Relaxed structures: CuAlCr4S8

Hydrostatic pressure was applied to CuAlCr4S8. The atoms and the lattice relaxed at each pressure.

CuAlCr4S8 (F-43m), spin-polarized, relaxed in PBEsol (GPAW):
{"group": "F-43m", "cell": {"a": 9.828}, "sites": [["Al", "4b", 0, 0, 0.5], ["Cr", "16e", 0.1215, 0.1215, 0.8785], ["Cu", "4c", 0.25, 0.25, 0.25], ["S", "16e", 0.1166, 0.1166, 0.1166], ["S", "16e", 0.1338, 0.1338, 0.6338]]}

CuAlCr4S8 (F-43m), at 4 GPa, spin-polarized, relaxed in PBEsol (GPAW):
{"group": "F-43m", "cell": {"a": 9.71}, "sites": [["Al", "4b", 0, 0, 0.5], ["Cr", "16e", 0.1217, 0.1217, 0.8783], ["Cu", "4c", 0.25, 0.25, 0.25], ["S", "16e", 0.1173, 0.1173, 0.1173], ["S", "16e", 0.1337, 0.1337, 0.6337]]}

CuAlCr4S8 (F-43m), at 4 GPa, spin-polarized, relaxed in PBE (VASP):
{"group": "F-43m", "cell": {"a": 9.832}, "sites": [["Al", "4b", 0, 0, 0.5], ["Cr", "16e", 0.1216, 0.1216, 0.8784], ["Cu", "4c", 0.25, 0.25, 0.25], ["S", "16e", 0.1169, 0.1169, 0.1169], ["S", "16e", 0.1329, 0.1329, 0.6329]]}

CuAlCr4S8 (F-43m), at 8 GPa, spin-polarized, relaxed in PBEsol (GPAW):
{"group": "F-43m", "cell": {"a": 9.61}, "sites": [["Al", "4b", 0, 0, 0.5], ["Cr", "16e", 0.1218, 0.1218, 0.8782], ["Cu", "4c", 0.25, 0.25, 0.25], ["S", "16e", 0.1178, 0.1178, 0.1178], ["S", "16e", 0.1336, 0.1336, 0.6336]]}

CuAlCr4S8 (F-43m), at 8 GPa, spin-polarized, relaxed in PBE (VASP):
{"group": "F-43m", "cell": {"a": 9.722}, "sites": [["Al", "4b", 0, 0, 0.5], ["Cr", "16e", 0.1218, 0.1218, 0.8782], ["Cu", "4c", 0.25, 0.25, 0.25], ["S", "16e", 0.1175, 0.1175, 0.1175], ["S", "16e", 0.1328, 0.1328, 0.6328]]}

CuAlCr4S8 (F-43m), at 12 GPa, spin-polarized, relaxed in PBEsol (GPAW):
{"group": "F-43m", "cell": {"a": 9.518}, "sites": [["Al", "4b", 0, 0, 0.5], ["Cr", "16e", 0.1218, 0.1218, 0.8782], ["Cu", "4c", 0.25, 0.25, 0.25], ["S", "16e", 0.1182, 0.1182, 0.1182], ["S", "16e", 0.1335, 0.1335, 0.6335]]}
